Relaxed structures: Ti2SiGe

One point defect at a time was put into Ti2SiGe: Ti vacancy (site 2 of 4); Ti vacancy (site 4 of 4). The perfect cell has 32 atoms. Its lattice was held, and the atoms relaxed.

A neutral Ti vacancy (site 2 of 4) in Ti2SiGe (P21/m), 32-atom cell, relaxed in PBEsol:
31
Lattice="-5.0011 -3.6333 -0.457 -5.0011 3.6333 -0.457 3.7939 0 -12.9039" pbc="T T T"
Ti 0.097 -1.817 -12.83
Ti 0.085 1.817 -12.804
Ge -2.385 -1.817 -12.156
Ge -2.382 1.817 -12.142
Si -3.987 0.005 -11.714
Si 1.014 -0.005 -11.257
Ti -6.413 -0.001 -11.031
Ti -1.412 0.001 -10.574
Ti -3.998 -1.817 -9.912
Ti -3.985 1.817 -9.904
Ge -1.407 -1.817 -8.718
Ge -1.418 1.817 -8.705
Ge -3.111 -0.006 -8.252
Ge 1.89 0.006 -7.795
Ti -5.538 -0.001 -7.537
Ti -0.537 0.001 -7.08
Ti -3.069 -1.817 -6.392
Ti -3.147 1.817 -6.404
Si -5.512 -1.817 -5.73
Si -5.613 1.817 -5.739
Ge -7.129 -0.087 -5.161
Ge -2.128 0.087 -4.704
Ti -4.62 0.003 -4.194
Ti 0.382 -0.003 -3.737
Ti -2.187 -1.817 -2.974
Si -4.864 -1.817 -2.398
Si -4.862 1.817 -2.429
Si -8.409 -0.047 -2.222
Si -3.408 0.047 -1.765
Ti -6.11 0.016 -1.079
Ti -1.109 -0.016 -0.622

A neutral Ti vacancy (site 4 of 4) in Ti2SiGe (P21/m), 32-atom cell, relaxed in PBEsol:
31
Lattice="-5.0011 -3.6333 -0.457 -5.0011 3.6333 -0.457 3.7939 0 -12.9039" pbc="T T T"
Ti 0.071 -1.817 -12.799
Ti 0.105 1.817 -12.8
Ge -2.425 -1.817 -12.173
Ge -2.379 1.817 -12.122
Si -3.974 0.058 -11.61
Si 1.027 -0.058 -11.153
Ti -6.448 0.02 -11.045
Ti -1.447 -0.02 -10.588
Ti -3.942 -1.817 -9.883
Ge -1.252 -1.817 -8.722
Ge -1.4 1.817 -8.746
Ge -3.113 0.04 -8.354
Ge 1.888 -0.04 -7.897
Ti -5.546 -0.028 -7.519
Ti -0.545 0.028 -7.062
Ti -3.086 -1.817 -6.433
Ti -3.078 1.817 -6.406
Si -5.54 -1.817 -5.725
Si -5.531 1.817 -5.743
Ge -7.15 0.008 -5.28
Ge -2.149 -0.008 -4.823
Ti -4.625 0 -4.175
Ti 0.376 0 -3.718
Ti -2.186 1.817 -2.955
Ti -2.188 -1.817 -2.943
Si -4.855 -1.817 -2.386
Si -4.847 1.817 -2.393
Si -8.473 -0.002 -2.123
Si -3.472 0.002 -1.666
Ti -6.139 0.01 -1.112
Ti -1.138 -0.01 -0.655
